Magnetic moments of Gd3Pd7P4 (C2/m)

The starting structure is Materials Project mp-647029.

VASP relaxed the atoms and the lattice in PBE+U, with PBE PAW potentials (P, Pd, Gd), a 520 eV cutoff, Gaussian smearing of 0.1 eV, U = 6 eV on Gd f and 7×3×2 k-points along the computed cell's own vectors. The spins are collinear and spin–orbit coupling is left out, so no moment has an orbital part. An atom's moment is the part within a sphere round it, so the atoms' moments needn't add up to the cell's. In a test, a search of spin orders like the one below ended with antiparallel spins for three in four known antiferromagnets, and with parallel ones for seven in eight ferromagnets.

Computing times, on virtual CPUs of a shared server
Method | k-points | Work | Runs | Total CPU time
PBE+U (VASP) | 7×3×2 | 1 cell of 28 atoms, relaxed | 9 | 37 h
A total includes any relaxation, mostly from another method's geometry, and further runs for band edges, spin states, other properties or references, whose cells and meshes can differ.

The PBE+U formation energy is against the pure elements, each relaxed by the same method, and has no fitted corrections. In a test on known compounds, such values lay typically 0.05 eV per atom from measured enthalpies, and over 0.18 in one case of ten. It doesn't show whether the crystal is stable against other compounds.

The crystal is monoclinic (C2/m). Its 28-atom cell in JSON:
{"lattice_angstrom": [[0.0, -4.0264, 0.0], [-5.5282, 0.0, 7.6876], [-9.9711, 0.0, -7.7078]], "species": ["P", "P", "P", "P", "P", "P", "P", "P", "Pd", "Pd", "Pd", "Pd", "Pd", "Pd", "Pd", "Pd", "Pd", "Pd", "Pd", "Pd", "Pd", "Pd", "Gd", "Gd", "Gd", "Gd", "Gd", "Gd"], "fractional": [[0.5, 0.096, 0.8402], [0.5, 0.904, 0.1598], [0.5, 0.7864, 0.6057], [0.5, 0.2136, 0.3943], [0.0, 0.596, 0.3402], [0.0, 0.404, 0.6598], [0.0, 0.2864, 0.1057], [0.0, 0.7136, 0.8943], [0.5, 0.1656, 0.1947], [0.0, 0.2271, 0.5094], [0.5, 0.2483, 0.6667], [0.5, 0.8344, 0.8053], [0.5, 0.7517, 0.3333], [0.5, 0.0, 0.5], [0.0, 0.7729, 0.4906], [0.0, 0.6656, 0.6947], [0.5, 0.7271, 0.0094], [0.0, 0.7483, 0.1667], [0.0, 0.3344, 0.3053], [0.0, 0.2517, 0.8333], [0.0, 0.5, 0.0], [0.5, 0.2729, 0.9906], [0.0, 0.0029, 0.6804], [0.0, 0.9971, 0.3196], [0.0, 0.0, 0.0], [0.5, 0.5029, 0.1804], [0.5, 0.4971, 0.8196], [0.5, 0.5, 0.5]]}

Spin moments in μB, in the same order of atoms:
PBE+U: −0.02 −0.02 0.00 0.00 0.02 0.02 0.00 0.00 0.00 −0.01 0.00 0.00 0.00 0.00 −0.01 0.00 0.01 0.00 0.00 0.00 0.00 0.01 6.89 6.89 6.90 −6.89 −6.89 −6.90

Property | Method and value
Net spin moment of the 28-atom cell | PBE+U gives 0.00 μB
Formation energy | PBE+U gives −0.977 eV/atom
Volume | PBE+U gives 17.15 Å³ per atom

In PBE+U the state given has antiparallel spins that cancel, and no gap or one of under 0.1 eV. Its spins started with sizes of 7 μB on Gd. The cell was doubled to hold this order. The crystal was first relaxed from a start with parallel spins, and two other patterns of signs were then tried at that geometry. The lower lay 2 meV per atom of Gd below the first state, so it was relaxed in its turn and is the one given. The first had parallel spins, with a net moment of 42.54 μB for this cell. So small a difference leaves the true order open. The relaxation kept the symmetry of the atoms and their starting spins. Any distortions of under 0.02 Å were then averaged out.